Relaxed structures: Ga2AsSb

In Ga2AsSb, every Ga atom was replaced by B, Al or In. Each began in the structure of Ga2AsSb, and the atoms and the lattice relaxed within its symmetry.

B2AsSb (Aem2), relaxed in r2SCAN (VASP):
{"group": "Aem2", "cell": {"a": 7.119, "b": 7.107, "c": 10.012}, "sites": [["As", "4a", 0, 0, 0.0021], ["As", "4c", 0.2401, 0.25, 0.75], ["B", "4c", 0.0129, 0.25, 0.8844], ["B", "4c", 0.4824, 0.25, 0.8643], ["B", "8d", 0.2346, 0.0151, 0.6251], ["Sb", "4b", 0.5, 0, 0.4987], ["Sb", "4c", 0.2442, 0.25, 0.2502]]}

B2AsSb (Aem2), relaxed in PBEsol (VASP):
{"group": "Aem2", "cell": {"a": 7.096, "b": 7.083, "c": 9.978}, "sites": [["As", "4a", 0, 0, 0.0018], ["As", "4c", 0.24, 0.25, 0.75], ["B", "4c", 0.0131, 0.25, 0.8846], ["B", "4c", 0.4825, 0.25, 0.8642], ["B", "8d", 0.2347, 0.0151, 0.6251], ["Sb", "4b", 0.5, 0, 0.499], ["Sb", "4c", 0.244, 0.25, 0.2502]]}

Al2AsSb (Aem2), relaxed in PBEsol (VASP):
{"group": "Aem2", "cell": {"a": 8.396, "b": 8.38, "c": 11.798}, "sites": [["Al", "4c", 0.0096, 0.25, 0.8838], ["Al", "4c", 0.483, 0.25, 0.8655], ["Al", "8d", 0.2354, 0.013, 0.625], ["As", "4a", 0, 0, 0.4996], ["As", "4c", 0.2375, 0.25, 0.7501], ["Sb", "4b", 0.5, 0, 0.0007], ["Sb", "4c", 0.245, 0.25, 0.2503]]}

In2AsSb (Aem2), relaxed in r2SCAN (VASP):
{"group": "Aem2", "cell": {"a": 8.976, "b": 8.954, "c": 12.634}, "sites": [["As", "4a", 0, 0, 0.0001], ["As", "4c", 0.2395, 0.25, 0.7502], ["In", "4c", 0.0083, 0.25, 0.883], ["In", "4c", 0.4855, 0.25, 0.8663], ["In", "8d", 0.2377, 0.0112, 0.6249], ["Sb", "4b", 0.5, 0, 0.0003], ["Sb", "4c", 0.2455, 0.25, 0.2503]]}

In2AsSb (Aem2), relaxed in PBEsol (VASP):
{"group": "Aem2", "cell": {"a": 8.939, "b": 8.914, "c": 12.57}, "sites": [["As", "4a", 0, 0, 0.5], ["As", "4c", 0.2394, 0.25, 0.7501], ["In", "4c", 0.008, 0.25, 0.8829], ["In", "4c", 0.4854, 0.25, 0.8664], ["In", "8d", 0.2378, 0.0111, 0.6249], ["Sb", "4b", 0.5, 0, 0.0004], ["Sb", "4c", 0.2458, 0.25, 0.2504]]}

Al2AsSb (Aem2), held on the lattice of Ga2AsSb, relaxed in r2SCAN (VASP):
{"group": "Aem2", "cell": {"a": 8.364, "b": 8.355, "c": 11.757}, "sites": [["Al", "4c", 0.0098, 0.25, 0.8839], ["Al", "4c", 0.4829, 0.25, 0.8654], ["Al", "8d", 0.2352, 0.0132, 0.625], ["As", "4a", 0, 0, 0.4997], ["As", "4c", 0.2376, 0.25, 0.75], ["Sb", "4b", 0.5, 0, 0.0006], ["Sb", "4c", 0.2449, 0.25, 0.2503]]}

Al2AsSb (Aem2), held on the lattice of Ga2AsSb, relaxed in PBEsol (VASP):
{"group": "Aem2", "cell": {"a": 8.346, "b": 8.335, "c": 11.725}, "sites": [["Al", "4c", 0.0094, 0.25, 0.884], ["Al", "4c", 0.4826, 0.25, 0.8653], ["Al", "8d", 0.2353, 0.0131, 0.625], ["As", "4a", 0, 0, 0.4995], ["As", "4c", 0.237, 0.25, 0.7501], ["Sb", "4b", 0.5, 0, 0.0008], ["Sb", "4c", 0.2452, 0.25, 0.2503]]}
